Relaxed structures: YCl

In a sheet of YCl, every Cl atom was replaced by H or F. Each began in the structure of YCl, and the atoms and the in-plane lattice relaxed within its symmetry.

A sheet of YCl, relaxed in WC (SIESTA):
4
Lattice="3.6734 0 0 -1.8367 3.1813 0 0 0 19.3382" pbc="T T F"
Cl 1.837 1.06 6.526
Y 0 2.121 8.268
Y 0 0 11.07
Cl 1.837 1.06 12.812

A sheet of YH, relaxed in PBEsol (VASP):
4
Lattice="3.4656 0 0 -1.7328 3.0013 0 0 0 17.7631" pbc="T T F"
H 1.733 1 6.363
Y 0 2.001 7.429
Y 0 0 10.334
H 1.733 1 11.4

A sheet of YH, relaxed in WC (SIESTA):
4
Lattice="3.4848 0 0 -1.7424 3.0179 0 0 0 17.7631" pbc="T T F"
H 1.742 1.006 6.385
Y 0 2.012 7.432
Y 0 0 10.331
H 1.742 1.006 11.378

A sheet of YF, relaxed in PBEsol (VASP):
4
Lattice="3.5689 0 0 -1.7844 3.0907 0 0 0 18.3319" pbc="T T F"
F 1.784 1.03 6.629
Y 0 2.06 7.754
Y 0 0 10.577
F 1.784 1.03 11.703

A sheet of YF, relaxed in WC (SIESTA):
4
Lattice="3.5642 0 0 -1.7821 3.0867 0 0 0 18.3319" pbc="T T F"
F 1.782 1.029 6.615
Y 0 2.058 7.76
Y 0 0 10.572
F 1.782 1.029 11.717
